Trigonal AuBO2 from first principles

The starting structure is that of BeO (P6_3mc), with Be replaced by equal parts of Au and B in one ordered arrangement.

The geometry is from r2SCAN (our DFT code, 500 eV cutoff) under symmetry constraints. Values from the machine-learned potential SevenNet-0 follow a separate relaxation.

Computing times, on virtual CPUs of a shared Intel Xeon (Granite Rapids) server
Method | k-points | One run
r2SCAN (our DFT code) | 13×13×5 | 37 s on 1 CPU
r2SCAN (GPAW) | 13×13×5 | not given
TPSS (Quantum ESPRESSO) | 13×13×5 | not given
SevenNet-0 | n/a | under 1 s on 1 CPU
One run is the wall time to compute the 4-atom cell from scratch, at fixed geometry with those k-points, plus any analysis of its bands, orbitals and charges, which differs between methods.

A machine-learned potential finds that this structure, once disturbed, distorts and gains at least 355 meV per atom.

Property | r2SCAN | SevenNet-0
Formation energy (eV/atom) | −0.929 | −0.990
Volume per atom (Å³) | 9.87 | 10.33
Highest TO phonon at Γ (cm⁻¹) | 1511 | 1616

It has no band gap in r2SCAN.

At 0 K, r2SCAN finds it unstable, with imaginary vibration at the zone centre (down to 209i cm⁻¹).

data_AuBO2
_symmetry_space_group_name_H-M 'P3m1'
_symmetry_Int_Tables_number 156
_cell_length_a 2.728
_cell_length_b 2.728
_cell_length_c 6.127
_cell_angle_alpha 90
_cell_angle_beta 90
_cell_angle_gamma 120
loop_
_atom_site_label
_atom_site_fract_x
_atom_site_fract_y
_atom_site_fract_z
B1 0.3333 0.6667 0.0341
O1 0.3333 0.6667 0.2443
O2 0.6667 0.3333 0.93
Au1 0.6667 0.3333 0.5466

B has 4 O at 1.29 to 1.70 Å.